Relaxed structures: NbAs2

Films of NbAs2 with (100) faces were cut to different thicknesses. Each has the bulk's composition, and bare surfaces. The in-plane lattice was held at the bulk's, and all atoms relaxed.

The (100) surface of NbAs2 (C2/m), 4.1 Å film, relaxed in PBEsol (GPAW):
6
Lattice="7.7697 0 0 0 3.3636 0 0 0 15.5258" pbc="T T F"
As 0.87 1.682 6.12
As 4.588 0 6.857
Nb 7.381 0 7.648
Nb 2.68 1.682 7.878
As 5.473 1.682 8.668
As 1.421 0 9.406
